Relaxed structures: Ga2O3

One point defect at a time was put into Ga2O3: Ga vacancy; H interstitial. The perfect cell has 40 atoms. Its lattice was held, and the atoms relaxed.

A neutral H interstitial in Ga2O3 (R-3c), 40-atom cell, relaxed in PBE (VASP):
41
Lattice="0 5.8495 4.5476 -5.0658 -2.9247 4.5476 5.0658 -2.9247 4.5476" pbc="T T T"
Ga 0.003 -0.025 1.966
O -0.756 -1.364 3.445
O 1.526 -0.016 3.422
O -0.761 1.323 3.402
Ga 2.527 -1.491 4.208
Ga -0.02 2.913 4.254
Ga -2.463 -1.556 4.377
Ga 0.012 -0.007 4.862
O -1.849 -2.855 5.71
O 3.321 -2.794 5.652
O -4.071 -1.458 5.685
O 0.993 -1.486 5.71
O -1.747 -0.169 5.72
O 3.257 -0.118 5.679
O 0.765 1.588 5.684
O -1.538 2.915 5.681
O 0.759 4.234 5.69
Ga -0.132 -2.883 6.443
Ga -2.528 1.453 6.499
Ga 2.525 1.497 6.505
H 1.768 -3.625 7.056
Ga 2.588 -1.39 7.077
Ga -0.013 2.907 7.132
Ga -2.565 -1.455 7.206
O 1.733 -3.031 7.862
O 4.077 1.451 7.935
O 1.767 2.776 7.944
O -0.745 -4.233 7.959
O -0.749 -1.644 7.958
O -3.318 0.131 7.968
O 1.766 0.124 7.968
O -0.986 1.439 7.976
O -3.289 2.78 7.956
Ga 0.009 -0.034 8.778
Ga -2.559 1.399 9.377
Ga 2.554 1.449 9.358
Ga -0.064 -2.964 9.453
O 0.791 -1.369 10.174
O -1.502 -0.005 10.225
O 0.821 1.384 10.312
Ga 0.014 0.001 11.693
